Relaxed structures: SrPb2Se3

In SrPb2Se3, every Se atom was replaced by S or Te. Each began in the structure of SrPb2Se3, and the atoms and the lattice relaxed within its symmetry.

SrPb2Se3 (P-3m1), relaxed in PBEsol (VASP):
{"group": "P-3m1", "cell": {"a": 4.346, "c": 10.662}, "sites": [["Pb", "2d", "1/3", "2/3", 0.3354], ["Se", "1b", 0, 0, 0.5], ["Se", "2d", "1/3", "2/3", 0.832], ["Sr", "1a", 0, 0, 0]]}

SrPb2Se3 (P-3m1), relaxed in SCAN+rVV10 (VASP):
{"group": "P-3m1", "cell": {"a": 4.375, "c": 10.715}, "sites": [["Pb", "2d", "1/3", "2/3", 0.3354], ["Se", "1b", 0, 0, 0.5], ["Se", "2d", "1/3", "2/3", 0.8323], ["Sr", "1a", 0, 0, 0]]}

SrPb2Se3 (P-3m1), relaxed in AM05 (SIESTA):
{"group": "P-3m1", "cell": {"a": 4.379, "c": 10.726}, "sites": [["Pb", "2d", "1/3", "2/3", 0.3349], ["Se", "1b", 0, 0, 0.5], ["Se", "2d", "1/3", "2/3", 0.8331], ["Sr", "1a", 0, 0, 0]]}

SrPb2S3 (P-3m1), relaxed in PBEsol (VASP):
{"group": "P-3m1", "cell": {"a": 4.198, "c": 10.291}, "sites": [["Pb", "2d", "1/3", "2/3", 0.3347], ["S", "1b", 0, 0, 0.5], ["S", "2d", "1/3", "2/3", 0.834], ["Sr", "1a", 0, 0, 0]]}

SrPb2S3 (P-3m1), relaxed in SCAN+rVV10 (VASP):
{"group": "P-3m1", "cell": {"a": 4.229, "c": 10.33}, "sites": [["Pb", "2d", "1/3", "2/3", 0.335], ["S", "1b", 0, 0, 0.5], ["S", "2d", "1/3", "2/3", 0.8341], ["Sr", "1a", 0, 0, 0]]}

SrPb2S3 (P-3m1), relaxed in AM05 (SIESTA):
{"group": "P-3m1", "cell": {"a": 4.229, "c": 10.353}, "sites": [["Pb", "2d", "1/3", "2/3", 0.3345], ["S", "1b", 0, 0, 0.5], ["S", "2d", "1/3", "2/3", 0.8346], ["Sr", "1a", 0, 0, 0]]}

SrPb2Te3 (P-3m1), relaxed in AM05 (SIESTA):
{"group": "P-3m1", "cell": {"a": 4.625, "c": 11.358}, "sites": [["Pb", "2d", "1/3", "2/3", 0.3365], ["Sr", "1a", 0, 0, 0], ["Te", "1b", 0, 0, 0.5], ["Te", "2d", "1/3", "2/3", 0.8287]]}

SrPb2S3 (P-3m1), held on the lattice of SrPb2Se3, relaxed in r2SCAN (VASP):
{"group": "P-3m1", "cell": {"a": 4.399, "c": 10.784}, "sites": [["Pb", "2d", "1/3", "2/3", 0.3349], ["S", "1b", 0, 0, 0.5], ["S", "2d", "1/3", "2/3", 0.8336], ["Sr", "1a", 0, 0, 0]]}

SrPb2S3 (P-3m1), held on the lattice of SrPb2Se3, relaxed in PBEsol (VASP):
{"group": "P-3m1", "cell": {"a": 4.346, "c": 10.662}, "sites": [["Pb", "2d", "1/3", "2/3", 0.335], ["S", "1b", 0, 0, 0.5], ["S", "2d", "1/3", "2/3", 0.8333], ["Sr", "1a", 0, 0, 0]]}

SrPb2S3 (P-3m1), held on the lattice of SrPb2Se3, relaxed in SCAN+rVV10 (VASP):
{"group": "P-3m1", "cell": {"a": 4.375, "c": 10.714}, "sites": [["Pb", "2d", "1/3", "2/3", 0.3349], ["S", "1b", 0, 0, 0.5], ["S", "2d", "1/3", "2/3", 0.8341], ["Sr", "1a", 0, 0, 0]]}

SrPb2S3 (P-3m1), held on the lattice of SrPb2Se3, relaxed in AM05 (SIESTA):
{"group": "P-3m1", "cell": {"a": 4.379, "c": 10.726}, "sites": [["Pb", "2d", "1/3", "2/3", 0.3349], ["S", "1b", 0, 0, 0.5], ["S", "2d", "1/3", "2/3", 0.8338], ["Sr", "1a", 0, 0, 0]]}
